Relaxed structures: HfZrO4

In HfZrO4, every Zr atom was replaced by Ti or Sn. Each began in the structure of HfZrO4, and the atoms and the lattice relaxed within its symmetry.

HfTiO4 (P-4m2), unstable to distortion according to a learned potential, relaxed in PBE (VASP):
{"group": "P-4m2", "cell": {"a": 3.501, "c": 5.234}, "sites": [["Hf", "1c", 0.5, 0.5, 0.5], ["O", "2g", 0, 0.5, 0.1688], ["O", "2g", 0, 0.5, 0.6881], ["Ti", "1a", 0, 0, 0]]}

HfTiO4 (P-4m2), held on the lattice of HfZrO4, relaxed in PBE (VASP):
{"group": "P-4m2", "cell": {"a": 3.605, "c": 5.255}, "sites": [["Hf", "1c", 0.5, 0.5, 0.5], ["O", "2g", 0, 0.5, 0.162], ["O", "2g", 0, 0.5, 0.6787], ["Ti", "1a", 0, 0, 0]]}
